Crystal record: HfZr3Si4O4 (I4mm)

This crystal was modelled from ZrSiS (P4/nmm) by replacing 25% of the Zr by Hf in an ordered pattern, then replacing S by O.

How was it computed?
VASP relaxed the cell in r2SCAN, with PBE PAW potentials (O, Si, Zr_sv, Hf_pv), a 520 eV cutoff, Gaussian smearing of 0.1 eV. A copy was also relaxed with the machine-learned potential MACE-MPA-0.

Computing times, on virtual CPUs of a shared server
Method | k-points | One run
r2SCAN (VASP) | 6×6×6 | 87 s on 12 CPUs
SCAN (VASP) | 6×6×6 | 5 min on 2 CPUs
MACE-MPA-0 | n/a | under 1 s on 1 CPU
One run is the wall time to compute the 12-atom cell from scratch, at fixed geometry with those k-points, plus any analysis of its bands, orbitals and charges, which differs between methods.

The density of states is a broadened average over interpolated bands, and can be 20% or more from the value at the Fermi level itself.

Where are the atoms?
data_HfZr3Si4O4
_symmetry_space_group_name_H-M 'I4mm'
_symmetry_Int_Tables_number 107
_cell_length_a 4.659
_cell_length_b 4.659
_cell_length_c 14.521
_cell_angle_alpha 90
_cell_angle_beta 90
_cell_angle_gamma 90
loop_
_atom_site_label
_atom_site_fract_x
_atom_site_fract_y
_atom_site_fract_z
Si1 0.2499 0.2499 0.2505
O1 0 0.5 0.4443
O2 0 0 0.5529
O3 0 0 0.0556
Hf1 0 0 0.4046
Zr1 0 0 0.9042
Zr2 0 0.5 0.096

What does the calculation predict?
Property | Method and value
Formation energy (eV/atom) | r2SCAN gives −1.960, MACE-MPA-0 gives −1.830
Volume per atom (Å³) | r2SCAN gives 13.13, MACE-MPA-0 gives 13.30
Bulk modulus (GPa) | MACE-MPA-0 gives 187
Density of states within 0.4 eV of E_F (states/eV per atom) | r2SCAN gives 0.11

It has no band gap in r2SCAN, and the states at the Fermi level are mainly Zr d and Si p.

What is known of its stability?
At 0 K, MACE-MPA-0 finds no imaginary vibration in a supercell of 48 atoms.